Crystal record: Fe3Ag3O4 (R-3m)

Fe3Ag3O4 was built from Cu3O2 (R-3m) by replacing Cu by Au, then replacing 50% of the Au by Ag in an ordered pattern, then replacing Au by Fe.

Our DFT code relaxed the cell in r2SCAN, with our DFT code's soft PAW datasets, plane waves to 500 eV, Gaussian smearing of 0.1 eV. A copy was also relaxed with the hybrid HSE06 (our DFT code).

Computing times, on virtual CPUs of a shared AMD EPYC server
Method | k-points | One run
r2SCAN (our DFT code) | 6×6×6 | 1.8 min on 1 CPU
r2SCAN (our DFT code, second run) | 6×6×6 | 66 s on 1 CPU
HSE06 (our DFT code) | 6×6×6 | 94 s on 12 CPUs
HSE06 (VASP) | 4×4×4 | not given
PBEsol+DMFT (w2dynamics) | 6×6×6 | not given
One run is the wall time to compute the 10-atom cell from scratch, at fixed geometry with those k-points, plus any analysis of its bands, orbitals and charges, which differs between methods. DMFT's k-points and times are for primitive cells, which can have fewer atoms, and one run covers its bands and all the iterations of its loop.

A machine-learned potential finds that this structure, once disturbed, distorts and gains at least 169 meV per atom. HSE06 tends to make a metal's bands too wide and its moments too large, so a GGA is often nearer to measurement. The density of states is a broadened average over interpolated bands, and can be 20% or more from the value at the Fermi level itself. Bulk Fe3Ag3O4 was computed with parallel spins. At its relaxed geometry under PBEsol, the lower of two antiparallel starts ends about 85 meV per magnetic atom lower, so the moment, gap and stability given are not the ground state's.

The crystal is trigonal (R-3m). Its primitive cell in fractional coordinates:
a, b, c = 5.944, 5.944, 5.944 Å; α, β, γ = 62.66°, 117.34°, 117.34°
O 0.8472 0.1528 0.1528
O 0.3812 0.6188 0.6188
O 0.6528 0.3472 0.3472
O 0.1188 0.8812 0.8812
Ag 0.25 0.25 0.25
Ag 0.75 0.25 0.75
Ag 0.75 0.75 0.25
Fe 0.75 0.75 0.75
Fe 0.25 0.75 0.25
Fe 0.25 0.25 0.75

At 0 K, r2SCAN finds no imaginary vibration at the zone centre, though PBEsol in our DFT code finds it unstable against strain.

Property | Method and value
Formation energy (eV/atom) | r2SCAN gives −0.339, HSE06 gives −0.442
Spin moment per atom (μB) | r2SCAN gives 1.10, HSE06 gives 1.10
Volume per atom (Å³) | r2SCAN gives 15.73, HSE06 gives 17.06
Density of states at E_F (states/eV per atom) | r2SCAN gives 0.25, HSE06 gives 0.16

It has no band gap in r2SCAN. It has none in HSE06 either. LDA in the program VASP disagrees on the density of states at E_F, giving 1.09 states/eV per atom. Local-orbital LDA in the program SIESTA disagrees on the density of states at E_F, giving 1.02 states/eV per atom. Dynamical mean-field theory (PBEsol+DMFT in w2dynamics; U = 7.2 eV and J = 0.82 eV on Fe d; a static U of 8 eV on O p) describes the paramagnet at 600 K. Such results depend on U and J, and some true Mott insulators stay metals. The paramagnet is a bad metal, in which d electrons of Fe scatter too strongly to form quasiparticles, so it has no mass enhancement. It has unscreened d moments of up to 3.6 μB.